Computed properties of GdCo3Ni2 (P6/mmm)

GdCo3Ni2 was built from YCo5 (P6/mmm) by replacing Y by Gd, then replacing 40% of the Co by Ni in an ordered pattern.

We optimised the atoms and lattice with plane-wave PBEsol in VASP, keeping the symmetry. For comparison we relaxed it with the machine-learned potential PET-OMat-S.

Computing times, on virtual CPUs of a shared server
Method | k-points | One run
PBEsol (VASP) | 8×8×9 | 6.6 min on 8 CPUs
r2SCAN (VASP) | 8×8×9 | 29 min on 6 CPUs
PET-OMat-S | n/a | under 1 s on 1 CPU
One run is the wall time to compute the 6-atom cell from scratch, at fixed geometry with those k-points, plus any analysis of its bands, orbitals and charges, which differs between methods.

PBEsol: Without U the 4f levels lie too near the Fermi level. Bulk GdCo3Ni2 was computed with parallel spins. At its relaxed geometry under PBEsol, one antiparallel start ends about 45 meV per magnetic atom higher, and no other order was tried.

data_GdCo3Ni2
_symmetry_space_group_name_H-M 'P6/mmm'
_symmetry_Int_Tables_number 191
_cell_length_a 4.791
_cell_length_b 4.791
_cell_length_c 3.973
_cell_angle_alpha 90
_cell_angle_beta 90
_cell_angle_gamma 120
loop_
_atom_site_label
_atom_site_fract_x
_atom_site_fract_y
_atom_site_fract_z
Ni1 0.3333 0.6667 0
Co1 0 0.5 0.5
Gd1 0 0 0

Property | Method and value
Formation energy (eV/atom) | PBEsol gives −0.155, PET-OMat-S gives −0.155
Spin moment per atom (μB) | PBEsol gives 1.94
Volume per atom (Å³) | PBEsol gives 13.16, PET-OMat-S gives 13.80
Bulk modulus (GPa) | PET-OMat-S gives 133

It has no band gap in PBEsol, and the states at the Fermi level are mainly Co d and Ni d.

The measured lattice constant a is 4.9493 Å (Tedstone et al., 2019), while PBEsol gives 4.791 Å. The measured lattice constant c is 3.9803 Å (Tedstone et al., 2019), while PBEsol gives 3.973 Å. The measured volume per atom is 14.06 Å³ (quoted by Tedstone et al., 2019), while PBEsol gives 13.16 Å³.

At 0 K, PET-OMat-S finds no imaginary vibration in a supercell of 48 atoms. Its PBEsol energy of mixing from GdCo5 and GdNi5 in the P6/mmm structure is +7 meV/atom.